RhCuSn3 (I4mm)

RhCuSn3 was modelled from NiCuAl3 (Imm2; itself made from Al by substitution) by replacing Ni by Ru, then replacing Ru by Rh, then replacing Al by Sn.

How was it computed?
We optimised the atoms and lattice with plane-wave r2SCAN in VASP, keeping the symmetry. For comparison we relaxed it with PBEsol (Quantum ESPRESSO), the machine-learned potential PET-OMat-S and BEEF-vdW (VASP).

Computing times, on virtual CPUs of a shared AMD EPYC server
Method | k-points | One run
r2SCAN (VASP) | 11×11×11 | not given
PBEsol (Quantum ESPRESSO) | 11×11×11 | 6.6 min on 8 CPUs
BEEF-vdW (VASP) | 11×11×11 | not given
PET-OMat-S | n/a | under 1 s on 1 CPU
One run is the wall time to compute the 5-atom cell from scratch, at fixed geometry with those k-points, plus any analysis of its bands, orbitals and charges, which differs between methods.

The cell's proportions changed by 31% as it relaxed. BEEF-vdW is a GGA with nonlocal correlation for dispersion forces, fitted with surface chemistry in mind. The density of states is a broadened average over interpolated bands, and can be 20% or more from the value at the Fermi level itself.

Where are the atoms?
The crystal is tetragonal (I4mm). Its primitive cell in POSCAR format:
RhCuSn3
1.0
-3.267 0 0
0 3.267 0
1.6335 -1.6335 -9.4373
Sn Rh Cu
3 1 1
Direct
0.5971 0.5971 0.1943
0.7719 0.7719 0.5439
0.4278 0.4278 0.8556
0.0198 0.0198 0.0396
0.1833 0.1833 0.3666

What is known of its stability?
At 0 K, PET-OMat-S finds it unstable, with imaginary vibration in a supercell of 80 atoms (down to 46i cm⁻¹).

What does the calculation predict?
Formation energy (eV/atom): r2SCAN gives 0.009, PBEsol gives −0.103, PET-OMat-S gives −0.093, BEEF-vdW gives −0.073
Volume per atom (Å³): r2SCAN gives 20.15, PBEsol gives 19.37, PET-OMat-S gives 20.37, BEEF-vdW gives 21.12
Bulk modulus (GPa): PET-OMat-S gives 65
Density of states at E_F (states/eV per atom): r2SCAN gives 0.55, PBEsol gives 0.58, BEEF-vdW gives 0.61

It has no band gap in r2SCAN, and the states at the Fermi level are mainly Rh d and Sn p.